Relaxed structures: GaAl3O6

In GaAl3O6, every Ga atom was replaced by Sc, Y or In. Each began in the structure of GaAl3O6, and the atoms and the lattice relaxed within its symmetry.

YAl3O6 (R3), relaxed in PBEsol (Quantum ESPRESSO):
{"group": "R3", "cell": {"a": 5.027, "c": 13.189}, "sites": [["Al", "3a", 0, 0, 0.3463], ["Al", "3a", 0, 0, 0.6499], ["Al", "3a", 0, 0, 0.8551], ["O", "9b", 0.0251, 0.3394, 0.9251], ["O", "9b", 0.0943, 0.7405, 0.4183], ["Y", "3a", 0, 0, 0.1186]]}

ScAl3O6 (R3), held on the lattice of GaAl3O6, relaxed in PBEsol (Quantum ESPRESSO):
{"group": "R3", "cell": {"a": 4.837, "c": 13.129}, "sites": [["Al", "3a", 0, 0, 0.146], ["Al", "3a", 0, 0, 0.351], ["Al", "3a", 0, 0, 0.6526], ["O", "9b", 0.0085, 0.3187, 0.7455], ["O", "9b", 0.0227, 0.6275, 0.9165], ["Sc", "3a", 0, 0, 0.8642]]}
